Relaxed structures: IrPtSi2

The outermost plane of Ir on both faces of a (100) film of IrPtSi2 was replaced by Co, Ni or Ru. The film has 16 atoms in its cell. They relaxed, at the in-plane lattice that an earlier step gave it.

A (100) film of IrPtSi2, about 7 Å thick (on the ordered crystal's own axes), relaxed in LDA (VASP):
16
Lattice="5.4094 0 0 0 6.0026 0 0 0 18.3018" pbc="T T F"
Si 3.019 5.642 6.532
Pt 3.934 1.773 6.63
Si 0.326 3.331 6.563
Ir 1.243 1.225 6.7
Ir 4.033 4.257 8.151
Pt 1.333 4.783 8.209
Si 5.044 0.5 8.288
Si 2.33 2.501 8.303
Si 0.366 3.501 10.014
Si 3.08 5.503 9.998
Pt 4.076 1.781 10.093
Ir 1.376 1.255 10.151
Ir 4.167 4.226 11.602
Si 5.084 0.329 11.738
Pt 1.476 4.774 11.672
Si 2.39 2.64 11.77

A (100) film of IrPtSi2, about 7 Å thick (on the ordered crystal's own axes), relaxed in optB88-vdW (CP2K):
16
Lattice="5.4094 0 0 0 6.0026 0 0 0 18.3018" pbc="T T F"
Si 0.318 3.402 6.382
Si 2.986 5.598 6.398
Pt 3.916 1.773 6.514
Ir 1.219 1.246 6.57
Ir 4.009 4.269 8.076
Si 5.063 0.531 8.234
Pt 1.311 4.752 8.216
Si 2.305 2.439 8.283
Si 3.105 5.441 10.018
Pt 4.098 1.751 10.085
Si 0.346 3.533 10.068
Ir 1.401 1.268 10.226
Ir 4.19 4.247 11.731
Pt 1.494 4.775 11.788
Si 5.091 0.401 11.92
Si 2.423 2.596 11.904

A (100) film of IrPtSi2, about 7 Å thick (on the ordered crystal's own axes), with Co for the outermost Ir, relaxed in LDA (VASP):
16
Lattice="5.4094 0 0 0 6.0026 0 0 0 18.2391" pbc="T T F"
Pt 3.927 1.796 6.642
Si 2.99 5.692 6.619
Si 0.402 3.155 6.752
Co 1.319 1.199 6.971
Pt 1.327 4.837 8.141
Ir 4.045 4.252 8.229
Si 5.023 0.508 8.261
Si 2.365 2.571 8.277
Ir 1.365 1.251 10.01
Si 0.387 3.509 9.978
Si 3.044 5.573 9.962
Pt 4.083 1.836 10.098
Co 4.09 4.2 11.268
Si 5.007 0.154 11.487
Si 2.419 2.691 11.621
Pt 1.483 4.797 11.597

A (100) film of IrPtSi2, about 7 Å thick (on the ordered crystal's own axes), with Co for the outermost Ir, relaxed in optB88-vdW (CP2K):
16
Lattice="5.4094 0 0 0 6.0026 0 0 0 18.2391" pbc="T T F"
Pt 3.922 1.781 6.54
Si 0.404 3.232 6.524
Si 2.983 5.637 6.47
Co 1.275 1.217 6.756
Ir 4.013 4.269 8.15
Pt 1.307 4.822 8.114
Si 5.036 0.547 8.233
Si 2.325 2.506 8.237
Si 0.373 3.548 10.006
Si 3.084 5.507 10.002
Ir 1.396 1.267 10.089
Pt 4.102 1.82 10.125
Co 4.134 4.218 11.483
Si 5.005 0.231 11.715
Pt 1.488 4.782 11.699
Si 2.427 2.636 11.769

A (100) film of IrPtSi2, about 7 Å thick (on the ordered crystal's own axes), with Ni for the outermost Ir, relaxed in LDA (VASP):
16
Lattice="5.4094 0 0 0 6.0026 0 0 0 18.2391" pbc="T T F"
Si 0.407 3.223 6.601
Si 3.053 5.693 6.612
Pt 3.97 1.801 6.686
Ni 1.306 1.191 6.866
Pt 1.336 4.829 8.093
Ir 4.043 4.232 8.206
Si 5.054 0.501 8.299
Si 2.347 2.54 8.275
Si 0.356 3.502 9.94
Ir 1.366 1.231 10.033
Si 3.063 5.541 9.964
Pt 4.073 1.827 10.146
Ni 4.103 4.193 11.373
Si 5.002 0.222 11.638
Si 2.356 2.692 11.628
Pt 1.44 4.802 11.553

A (100) film of IrPtSi2, about 7 Å thick (on the ordered crystal's own axes), with Ni for the outermost Ir, relaxed in optB88-vdW (CP2K):
16
Lattice="5.4094 0 0 0 6.0026 0 0 0 18.2391" pbc="T T F"
Si 0.442 3.283 6.38
Si 3.083 5.638 6.483
Pt 3.991 1.801 6.576
Ni 1.307 1.198 6.703
Pt 1.323 4.8 8.049
Si 2.348 2.5 8.236
Ir 4.026 4.252 8.198
Si 5.071 0.538 8.273
Ir 1.383 1.251 10.041
Si 0.338 3.539 9.966
Si 3.061 5.501 10.003
Pt 4.087 1.799 10.19
Ni 4.103 4.199 11.536
Pt 1.419 4.802 11.663
Si 2.326 2.637 11.756
Si 4.967 0.282 11.859

A (100) film of IrPtSi2, about 7 Å thick (on the ordered crystal's own axes), with Ru for the outermost Ir, relaxed in LDA (VASP):
16
Lattice="5.4094 0 0 0 6.0026 0 0 0 18.2391" pbc="T T F"
Si 3.017 5.634 6.541
Pt 3.934 1.777 6.604
Si 0.353 3.292 6.623
Ru 1.253 1.198 6.72
Si 2.339 2.53 8.238
Ir 4.048 4.263 8.191
Pt 1.347 4.809 8.183
Si 5.02 0.507 8.259
Ir 1.361 1.261 10.048
Si 0.389 3.508 9.98
Si 3.07 5.532 10.001
Pt 4.062 1.808 10.056
Ru 4.156 4.2 11.519
Si 5.056 0.291 11.617
Pt 1.475 4.778 11.635
Si 2.393 2.633 11.698

A (100) film of IrPtSi2, about 7 Å thick (on the ordered crystal's own axes), with Ru for the outermost Ir, relaxed in optB88-vdW (CP2K):
16
Lattice="5.4094 0 0 0 6.0026 0 0 0 18.2391" pbc="T T F"
Si 0.332 3.375 6.449
Si 2.975 5.595 6.388
Ru 1.181 1.197 6.495
Pt 3.886 1.785 6.474
Ir 4.008 4.28 8.062
Si 5.038 0.549 8.19
Si 2.273 2.434 8.203
Pt 1.315 4.795 8.204
Pt 4.094 1.794 10.035
Si 0.371 3.55 10.049
Si 3.136 5.436 10.036
Ir 1.401 1.279 10.178
Ru 4.229 4.198 11.744
Si 5.078 0.374 11.79
Pt 1.524 4.787 11.765
Si 2.434 2.594 11.851
